Relaxed structures: ZnGaAlO4

In ZnGaAlO4, every Ga atom was replaced by Sc or In. Each began in the structure of ZnGaAlO4, and the atoms and the lattice relaxed within its symmetry.

ZnScAlO4 (Imma), held on the lattice of ZnGaAlO4, relaxed in r2SCAN:
{"group": "Imma", "cell": {"a": 5.76, "b": 5.835, "c": 8.219}, "sites": [["Al", "4d", 0.25, 0.25, 0.75], ["O", "8h", 0, 0.0324, 0.7511], ["O", "8i", 0.2419, 0.25, 0.9773], ["Sc", "4a", 0, 0, 0], ["Zn", "4e", 0, 0.25, 0.3755]]}

ZnScAlO4 (Imma), held on the lattice of ZnGaAlO4, relaxed in PBEsol:
{"group": "Imma", "cell": {"a": 5.769, "b": 5.842, "c": 8.232}, "sites": [["Al", "4d", 0.25, 0.25, 0.75], ["O", "8h", 0, 0.032, 0.7513], ["O", "8i", 0.2412, 0.25, 0.9781], ["Sc", "4a", 0, 0, 0], ["Zn", "4e", 0, 0.25, 0.3755]]}
